Relaxed structures: ScS

In ScS, every S atom was replaced by N, Se or Te. Each began in the structure of ScS, and the atoms and the lattice relaxed within its symmetry.

ScSe (Fm-3m), relaxed in PBEsol (CP2K):
{"group": "Fm-3m", "cell": {"a": 5.412}, "sites": [["Sc", "4b", 0, 0, 0.5], ["Se", "4a", 0, 0, 0]]}

ScTe (Fm-3m), unstable to distortion according to a learned potential, relaxed in PBE (VASP):
{"group": "Fm-3m", "cell": {"a": 5.897}, "sites": [["Sc", "4b", 0, 0, 0.5], ["Te", "4a", 0, 0, 0]]}

ScSe (Fm-3m), held on the lattice of ScS, relaxed in PBE (VASP):
{"group": "Fm-3m", "cell": {"a": 5.222}, "sites": [["Sc", "4b", 0, 0, 0.5], ["Se", "4a", 0, 0, 0]]}
